Relaxed structures: NiTi2

In NiTi2, one Ni atom in 8 was replaced by Mn, Ag or Pt. All runs used one cell of 24 atoms, in which the atoms and the lattice relaxed.

Mn substituting for Ni in NiTi2 (Fm-3m), 1 in 8, relaxed in PBEsol (VASP):
{"group": "Fm-3m", "cell": {"a": 11.534}, "sites": [["Mn", "4a", 0, 0, 0], ["Ni", "4b", 0, 0, 0.5], ["Ni", "24d", 0, 0.25, 0.25], ["Ti", "32f", 0.1228, 0.1228, 0.1228], ["Ti", "32f", 0.1256, 0.1256, 0.3744]]}

Ag substituting for Ni in NiTi2 (Fm-3m), 1 in 8, spin-polarized, relaxed in PBEsol (VASP):
{"group": "Fm-3m", "cell": {"a": 11.635}, "sites": [["Ag", "4a", 0, 0, 0], ["Ni", "4b", 0, 0, 0.5], ["Ni", "24d", 0, 0.25, 0.25], ["Ti", "32f", 0.1228, 0.1228, 0.3772], ["Ti", "32f", 0.1328, 0.1328, 0.1328]]}

Pt substituting for Ni in NiTi2 (Fm-3m), 1 in 8, spin-polarized, relaxed in PBEsol (VASP):
{"group": "Fm-3m", "cell": {"a": 11.609}, "sites": [["Ni", "4b", 0, 0, 0.5], ["Ni", "24d", 0, 0.25, 0.25], ["Pt", "4a", 0, 0, 0], ["Ti", "32f", 0.1238, 0.1238, 0.3762], ["Ti", "32f", 0.1293, 0.1293, 0.1293]]}
